Relaxed structures: Ga3In4As4Sb3

Biaxial strain was applied to Ga3In4As4Sb3 in the (0001) plane. Positive strain is tensile. Indices refer to the conventional cell of the ordered crystal (R3m). The atoms and the rest of the lattice relaxed, so that the only stress is the imposed one.

Ga3In4As4Sb3 (R3m), relaxed in SOGGA11 (VASP):
{"group": "R3m", "cell": {"a": 4.346, "c": 74.38}, "sites": [["As", "3a", 0, 0, 0.0346], ["As", "3a", 0, 0, 0.1775], ["As", "3a", 0, 0, 0.606], ["As", "3a", 0, 0, 0.7487], ["Ga", "3a", 0, 0, 0.0016], ["Ga", "3a", 0, 0, 0.1445], ["Ga", "3a", 0, 0, 0.573], ["In", "3a", 0, 0, 0.2845], ["In", "3a", 0, 0, 0.4274], ["In", "3a", 0, 0, 0.713], ["In", "3a", 0, 0, 0.8559], ["Sb", "3a", 0, 0, 0.3229], ["Sb", "3a", 0, 0, 0.4659], ["Sb", "3a", 0, 0, 0.8944]]}

Ga3In4As4Sb3 (R3m), -2% biaxial strain in the (0001) plane, relaxed in r2SCAN (VASP):
{"group": "R3m", "cell": {"a": 4.244, "c": 74.923}, "sites": [["As", "3a", 0, 0, 0.0344], ["As", "3a", 0, 0, 0.1772], ["As", "3a", 0, 0, 0.6058], ["As", "3a", 0, 0, 0.7486], ["Ga", "3a", 0, 0, 0.0017], ["Ga", "3a", 0, 0, 0.1445], ["Ga", "3a", 0, 0, 0.5731], ["In", "3a", 0, 0, 0.2849], ["In", "3a", 0, 0, 0.4277], ["In", "3a", 0, 0, 0.7134], ["In", "3a", 0, 0, 0.8563], ["Sb", "3a", 0, 0, 0.3227], ["Sb", "3a", 0, 0, 0.4655], ["Sb", "3a", 0, 0, 0.8941]]}

Ga3In4As4Sb3 (R3m), -2% biaxial strain in the (0001) plane, relaxed in PBEsol (VASP):
{"group": "R3m", "cell": {"a": 4.229, "c": 74.735}, "sites": [["As", "3a", 0, 0, 0.2514], ["As", "3a", 0, 0, 0.3942], ["As", "3a", 0, 0, 0.8227], ["As", "3a", 0, 0, 0.9656], ["Ga", "3a", 0, 0, 0.4269], ["Ga", "3a", 0, 0, 0.8555], ["Ga", "3a", 0, 0, 0.9983], ["In", "3a", 0, 0, 0.1437], ["In", "3a", 0, 0, 0.2866], ["In", "3a", 0, 0, 0.5722], ["In", "3a", 0, 0, 0.7151], ["Sb", "3a", 0, 0, 0.106], ["Sb", "3a", 0, 0, 0.5346], ["Sb", "3a", 0, 0, 0.6774]]}

Ga3In4As4Sb3 (R3m), -2% biaxial strain in the (0001) plane, relaxed in SOGGA11 (VASP):
{"group": "R3m", "cell": {"a": 4.259, "c": 75.485}, "sites": [["As", "3a", 0, 0, 0.0342], ["As", "3a", 0, 0, 0.1771], ["As", "3a", 0, 0, 0.6057], ["As", "3a", 0, 0, 0.7484], ["Ga", "3a", 0, 0, 0.0018], ["Ga", "3a", 0, 0, 0.1447], ["Ga", "3a", 0, 0, 0.5733], ["In", "3a", 0, 0, 0.2849], ["In", "3a", 0, 0, 0.4278], ["In", "3a", 0, 0, 0.7133], ["In", "3a", 0, 0, 0.8563], ["Sb", "3a", 0, 0, 0.3227], ["Sb", "3a", 0, 0, 0.4656], ["Sb", "3a", 0, 0, 0.8941]]}

Ga3In4As4Sb3 (R3m), -1% biaxial strain in the (0001) plane, relaxed in r2SCAN (VASP):
{"group": "R3m", "cell": {"a": 4.287, "c": 74.523}, "sites": [["As", "3a", 0, 0, 0.2513], ["As", "3a", 0, 0, 0.3941], ["As", "3a", 0, 0, 0.8226], ["As", "3a", 0, 0, 0.9655], ["Ga", "3a", 0, 0, 0.427], ["Ga", "3a", 0, 0, 0.8556], ["Ga", "3a", 0, 0, 0.9984], ["In", "3a", 0, 0, 0.1438], ["In", "3a", 0, 0, 0.2867], ["In", "3a", 0, 0, 0.5724], ["In", "3a", 0, 0, 0.7152], ["Sb", "3a", 0, 0, 0.1058], ["Sb", "3a", 0, 0, 0.5344], ["Sb", "3a", 0, 0, 0.6772]]}

Ga3In4As4Sb3 (R3m), -1% biaxial strain in the (0001) plane, relaxed in PBEsol (VASP):
{"group": "R3m", "cell": {"a": 4.273, "c": 74.303}, "sites": [["As", "3a", 0, 0, 0.0346], ["As", "3a", 0, 0, 0.1774], ["As", "3a", 0, 0, 0.606], ["As", "3a", 0, 0, 0.7487], ["Ga", "3a", 0, 0, 0.0016], ["Ga", "3a", 0, 0, 0.1444], ["Ga", "3a", 0, 0, 0.573], ["In", "3a", 0, 0, 0.2848], ["In", "3a", 0, 0, 0.4276], ["In", "3a", 0, 0, 0.7133], ["In", "3a", 0, 0, 0.8562], ["Sb", "3a", 0, 0, 0.3227], ["Sb", "3a", 0, 0, 0.4656], ["Sb", "3a", 0, 0, 0.8942]]}

Ga3In4As4Sb3 (R3m), -1% biaxial strain in the (0001) plane, relaxed in SOGGA11 (VASP):
{"group": "R3m", "cell": {"a": 4.302, "c": 74.916}, "sites": [["As", "3a", 0, 0, 0.0344], ["As", "3a", 0, 0, 0.1773], ["As", "3a", 0, 0, 0.6059], ["As", "3a", 0, 0, 0.7486], ["Ga", "3a", 0, 0, 0.0017], ["Ga", "3a", 0, 0, 0.1446], ["Ga", "3a", 0, 0, 0.5731], ["In", "3a", 0, 0, 0.2847], ["In", "3a", 0, 0, 0.4276], ["In", "3a", 0, 0, 0.7131], ["In", "3a", 0, 0, 0.8561], ["Sb", "3a", 0, 0, 0.3228], ["Sb", "3a", 0, 0, 0.4657], ["Sb", "3a", 0, 0, 0.8943]]}

Ga3In4As4Sb3 (R3m), +1% biaxial strain in the (0001) plane, relaxed in r2SCAN (VASP):
{"group": "R3m", "cell": {"a": 4.374, "c": 73.781}, "sites": [["As", "3a", 0, 0, 0.2511], ["As", "3a", 0, 0, 0.3938], ["As", "3a", 0, 0, 0.8224], ["As", "3a", 0, 0, 0.9652], ["Ga", "3a", 0, 0, 0.4271], ["Ga", "3a", 0, 0, 0.8557], ["Ga", "3a", 0, 0, 0.9985], ["In", "3a", 0, 0, 0.1441], ["In", "3a", 0, 0, 0.287], ["In", "3a", 0, 0, 0.5727], ["In", "3a", 0, 0, 0.7155], ["Sb", "3a", 0, 0, 0.1056], ["Sb", "3a", 0, 0, 0.5342], ["Sb", "3a", 0, 0, 0.677]]}

Ga3In4As4Sb3 (R3m), +1% biaxial strain in the (0001) plane, relaxed in PBEsol (VASP):
{"group": "R3m", "cell": {"a": 4.359, "c": 73.476}, "sites": [["As", "3a", 0, 0, 0.0349], ["As", "3a", 0, 0, 0.1776], ["As", "3a", 0, 0, 0.6062], ["As", "3a", 0, 0, 0.749], ["Ga", "3a", 0, 0, 0.0014], ["Ga", "3a", 0, 0, 0.1442], ["Ga", "3a", 0, 0, 0.5728], ["In", "3a", 0, 0, 0.2846], ["In", "3a", 0, 0, 0.4273], ["In", "3a", 0, 0, 0.7131], ["In", "3a", 0, 0, 0.8559], ["Sb", "3a", 0, 0, 0.323], ["Sb", "3a", 0, 0, 0.4658], ["Sb", "3a", 0, 0, 0.8944]]}

Ga3In4As4Sb3 (R3m), +1% biaxial strain in the (0001) plane, relaxed in SOGGA11 (VASP):
{"group": "R3m", "cell": {"a": 4.389, "c": 73.803}, "sites": [["As", "3a", 0, 0, 0.0348], ["As", "3a", 0, 0, 0.1777], ["As", "3a", 0, 0, 0.6063], ["As", "3a", 0, 0, 0.7488], ["Ga", "3a", 0, 0, 0.0015], ["Ga", "3a", 0, 0, 0.1444], ["Ga", "3a", 0, 0, 0.5731], ["In", "3a", 0, 0, 0.2843], ["In", "3a", 0, 0, 0.4271], ["In", "3a", 0, 0, 0.7127], ["In", "3a", 0, 0, 0.8558], ["Sb", "3a", 0, 0, 0.3231], ["Sb", "3a", 0, 0, 0.4659], ["Sb", "3a", 0, 0, 0.8946]]}

Ga3In4As4Sb3 (R3m), +2% biaxial strain in the (0001) plane, relaxed in r2SCAN (VASP):
{"group": "R3m", "cell": {"a": 4.417, "c": 73.419}, "sites": [["As", "3a", 0, 0, 0.251], ["As", "3a", 0, 0, 0.3937], ["As", "3a", 0, 0, 0.8223], ["As", "3a", 0, 0, 0.9651], ["Ga", "3a", 0, 0, 0.4272], ["Ga", "3a", 0, 0, 0.8559], ["Ga", "3a", 0, 0, 0.9986], ["In", "3a", 0, 0, 0.1442], ["In", "3a", 0, 0, 0.287], ["In", "3a", 0, 0, 0.5728], ["In", "3a", 0, 0, 0.7156], ["Sb", "3a", 0, 0, 0.1055], ["Sb", "3a", 0, 0, 0.5341], ["Sb", "3a", 0, 0, 0.6769]]}

Ga3In4As4Sb3 (R3m), +2% biaxial strain in the (0001) plane, relaxed in PBEsol (VASP):
{"group": "R3m", "cell": {"a": 4.402, "c": 73.084}, "sites": [["As", "3a", 0, 0, 0.035], ["As", "3a", 0, 0, 0.1777], ["As", "3a", 0, 0, 0.6063], ["As", "3a", 0, 0, 0.7491], ["Ga", "3a", 0, 0, 0.0014], ["Ga", "3a", 0, 0, 0.1441], ["Ga", "3a", 0, 0, 0.5727], ["In", "3a", 0, 0, 0.2844], ["In", "3a", 0, 0, 0.4272], ["In", "3a", 0, 0, 0.713], ["In", "3a", 0, 0, 0.8558], ["Sb", "3a", 0, 0, 0.3231], ["Sb", "3a", 0, 0, 0.4659], ["Sb", "3a", 0, 0, 0.8945]]}

Ga3In4As4Sb3 (R3m), +2% biaxial strain in the (0001) plane, relaxed in SOGGA11 (VASP):
{"group": "R3m", "cell": {"a": 4.432, "c": 73.257}, "sites": [["As", "3a", 0, 0, 0.035], ["As", "3a", 0, 0, 0.1777], ["As", "3a", 0, 0, 0.6065], ["As", "3a", 0, 0, 0.749], ["Ga", "3a", 0, 0, 0.0015], ["Ga", "3a", 0, 0, 0.1441], ["Ga", "3a", 0, 0, 0.5729], ["In", "3a", 0, 0, 0.2842], ["In", "3a", 0, 0, 0.4269], ["In", "3a", 0, 0, 0.7126], ["In", "3a", 0, 0, 0.8555], ["Sb", "3a", 0, 0, 0.3233], ["Sb", "3a", 0, 0, 0.466], ["Sb", "3a", 0, 0, 0.8947]]}

Ga3In4As4Sb3 (R3m), +2% biaxial strain in the (0001) plane, other dimensions held, relaxed in r2SCAN (VASP):
{"group": "R3m", "cell": {"a": 4.417, "c": 74.178}, "sites": [["As", "3a", 0, 0, 0.2511], ["As", "3a", 0, 0, 0.3938], ["As", "3a", 0, 0, 0.8224], ["As", "3a", 0, 0, 0.9652], ["Ga", "3a", 0, 0, 0.4271], ["Ga", "3a", 0, 0, 0.8557], ["Ga", "3a", 0, 0, 0.9985], ["In", "3a", 0, 0, 0.1441], ["In", "3a", 0, 0, 0.287], ["In", "3a", 0, 0, 0.5728], ["In", "3a", 0, 0, 0.7155], ["Sb", "3a", 0, 0, 0.1056], ["Sb", "3a", 0, 0, 0.5342], ["Sb", "3a", 0, 0, 0.677]]}

Ga3In4As4Sb3 (R3m), +2% biaxial strain in the (0001) plane, other dimensions held, relaxed in PBEsol (VASP):
{"group": "R3m", "cell": {"a": 4.402, "c": 73.885}, "sites": [["As", "3a", 0, 0, 0.0349], ["As", "3a", 0, 0, 0.1776], ["As", "3a", 0, 0, 0.6062], ["As", "3a", 0, 0, 0.749], ["Ga", "3a", 0, 0, 0.0014], ["Ga", "3a", 0, 0, 0.1441], ["Ga", "3a", 0, 0, 0.5728], ["In", "3a", 0, 0, 0.2845], ["In", "3a", 0, 0, 0.4273], ["In", "3a", 0, 0, 0.7131], ["In", "3a", 0, 0, 0.8559], ["Sb", "3a", 0, 0, 0.323], ["Sb", "3a", 0, 0, 0.4658], ["Sb", "3a", 0, 0, 0.8944]]}
